Sc2Al2As3N (I4/mmm)

Sc2Al2As3N was built from ScInN2 (P4/mmm; itself made from ScN by substitution) by replacing 75% of the N by As in an ordered pattern, then replacing In by Al.

The geometry is from PBEsol (VASP, 520 eV cutoff) under symmetry constraints. Values from the machine-learned potential MACE-MPA-0 and r2SCAN (our DFT code) follow a separate relaxation.

Computing times, on virtual CPUs of a shared Intel Xeon (Granite Rapids) server
Method | k-points | One run
PBEsol (VASP) | 8×8×8 | not given
r2SCAN (our DFT code) | 8×8×8 | 34 s on 1 CPU
MACE-MPA-0 | n/a | under 1 s on 1 CPU
One run is the wall time to compute the 8-atom cell from scratch, at fixed geometry with those k-points, plus any analysis of its bands, orbitals and charges, which differs between methods.

A machine-learned potential finds that this structure, once disturbed, distorts and gains at least 6 meV per atom. The density of states is a broadened average over interpolated bands, and can be 20% or more from the value at the Fermi level itself.

{"space_group": "I4/mmm (No. 139)", "abc_angstrom": [5.05, 5.05, 10.797], "angles": [90, 90, 90], "sites": [["As", "4d", 0, 0.5, 0.25], ["As", "2a", 0, 0, 0], ["N", "2b", 0, 0, 0.5], ["Sc", "4c", 0, 0.5, 0], ["Al", "4e", 0, 0, 0.3246]]}

Property | PBEsol | MACE-MPA-0 | r2SCAN
Formation energy (eV/atom) | −0.846 | −0.793 | −0.947
Volume per atom (Å³) | 17.21 | 18.03 | 17.52
Bulk modulus (GPa) | n/a | 89 | n/a
Density of states at E_F (states/eV per atom) | 0.17 | n/a | 0.11
Shear modulus (GPa) | n/a | 49 | n/a
Highest phonon at Γ (cm⁻¹) | n/a | 613 | n/a

It has no band gap in PBEsol, and the states at the Fermi level are mainly As p and Sc d.

At 0 K, PBEsol in our DFT code finds it unstable, with imaginary vibration at the zone centre (down to 125i cm⁻¹).